Monoclinic PtCo2CuRuAl5 from first principles

This crystal was modelled from IrCo2Cu2Al5 (C2/m; itself made from AlCu by substitution) by replacing Ir by Pt, then replacing 50% of the Cu by Ru in an ordered pattern.

How was it computed?
The geometry is from r2SCAN (VASP, 500 eV cutoff) under symmetry constraints. Values from the machine-learned potential PET-OMat-S and BEEF-vdW (VASP) follow a separate relaxation.

Computing times, on virtual CPUs of a shared Intel Xeon server
Method | k-points | One run
r2SCAN (VASP) | 8×8×8 | 4 min on 16 CPUs
BEEF-vdW (VASP) | 8×8×8 | 2.9 min on 6 CPUs
PET-OMat-S | n/a | under 1 s on 1 CPU
One run is the wall time to compute the 10-atom cell from scratch, at fixed geometry with those k-points, plus any analysis of its bands, orbitals and charges, which differs between methods.

The properties listed below are for a state with no moment on Co. BEEF-vdW is a GGA with nonlocal correlation for dispersion forces, fitted with surface chemistry in mind. The density of states is a broadened average over interpolated bands, and can be 20% or more from the value at the Fermi level itself.

Where are the atoms?
data_PtCo2CuRuAl5
_symmetry_space_group_name_H-M 'Cm'
_symmetry_Int_Tables_number 8
_cell_length_a 12.012
_cell_length_b 4.008
_cell_length_c 6.869
_cell_angle_alpha 90
_cell_angle_beta 123.11
_cell_angle_gamma 90
loop_
_atom_site_label
_atom_site_fract_x
_atom_site_fract_y
_atom_site_fract_z
Al1 0.4937 0 0.4829
Al2 0.1637 0 0.8719
Al3 0.8438 0 0.1487
Al4 0.3623 0 0.7353
Al5 0.6375 0 0.2475
Co1 0.2611 0 0.2829
Co2 0.7367 0 0.7232
Ru1 0.1093 0 0.4639
Cu1 0.8952 0 0.5502
Pt1 0.9967 0 0.9934

What does the calculation predict?
Property | Method and value
Formation energy (eV/atom) | r2SCAN gives −0.467, PET-OMat-S gives −0.481, BEEF-vdW gives −0.451
Volume per atom (Å³) | r2SCAN gives 13.85, PET-OMat-S gives 14.18, BEEF-vdW gives 14.31
Bulk modulus (GPa) | PET-OMat-S gives 149
Density of states within 0.4 eV of E_F (states/eV per atom) | r2SCAN gives 0.58, BEEF-vdW gives 0.65

It has no band gap in r2SCAN, and the states at the Fermi level are mainly Co d and Ru d.

What is known of its stability?
At 0 K, PET-OMat-S finds no imaginary vibration in a supercell of 80 atoms.